Relaxed structures: Ga4N3P

Biaxial strain was applied to Ga4N3P in the (10-10) plane. Positive strain is tensile. Indices refer to the conventional cell of the ordered crystal (P3m1). The atoms and the rest of the lattice relaxed, so that the only stress is the imposed one.

Ga4N3P (P3m1), -1.5% biaxial strain in the (10-10) plane, relaxed in PBE (VASP):
{"group": "Cm", "cell": {"a": 5.896, "b": 3.32, "c": 11.04, "beta": 90.08}, "sites": [["Ga", "2a", 0.0011, 0, 0.2201], ["Ga", "2a", 0.167, 0.5, 0.9902], ["Ga", "2a", 0.1678, 0.5, 0.5314], ["Ga", "2a", 0.4992, 0.5, 0.7605], ["N", "2a", 0.1679, 0.5, 0.7084], ["N", "2a", 0.1696, 0.5, 0.1682], ["N", "2a", 0.498, 0.5, 0.9382], ["P", "2a", 0.4961, 0.5, 0.433]]}

Ga4N3P (P3m1), -3% biaxial strain in the (10-10) plane, relaxed in PBE (VASP):
{"group": "Cm", "cell": {"a": 5.962, "b": 3.27, "c": 10.872, "beta": 90.21}, "sites": [["Ga", "2a", 0.003, 0, 0.2195], ["Ga", "2a", 0.1676, 0.5, 0.9897], ["Ga", "2a", 0.1685, 0.5, 0.5309], ["Ga", "2a", 0.4981, 0.5, 0.7599], ["N", "2a", 0.169, 0.5, 0.7093], ["N", "2a", 0.1732, 0.5, 0.1689], ["N", "2a", 0.4959, 0.5, 0.9389], ["P", "2a", 0.4914, 0.5, 0.4329]]}

Ga4N3P (P3m1), -4.5% biaxial strain in the (10-10) plane, relaxed in PBE (VASP):
{"group": "Cm", "cell": {"a": 6.028, "b": 3.219, "c": 10.704, "beta": 90.36}, "sites": [["Ga", "2a", 0.005, 0, 0.2185], ["Ga", "2a", 0.1685, 0.5, 0.5306], ["Ga", "2a", 0.1686, 0.5, 0.989], ["Ga", "2a", 0.4967, 0.5, 0.7593], ["N", "2a", 0.17, 0.5, 0.7104], ["N", "2a", 0.1772, 0.5, 0.1696], ["N", "2a", 0.4939, 0.5, 0.9399], ["P", "2a", 0.4868, 0.5, 0.4327]]}

Ga4N3P (P3m1), -4.5% biaxial strain in the (10-10) plane, other dimensions held, relaxed in PBE (VASP):
{"group": "Cm", "cell": {"a": 5.838, "b": 3.219, "c": 10.704, "beta": 90.0}, "sites": [["Ga", "2a", 0.0021, 0, 0.7806], ["Ga", "2a", 0.1679, 0.5, 0.0106], ["Ga", "2a", 0.1682, 0.5, 0.4688], ["Ga", "2a", 0.4977, 0.5, 0.2403], ["N", "2a", 0.1693, 0.5, 0.2899], ["N", "2a", 0.1732, 0.5, 0.8308], ["N", "2a", 0.4959, 0.5, 0.0606], ["P", "2a", 0.4924, 0.5, 0.5683]]}
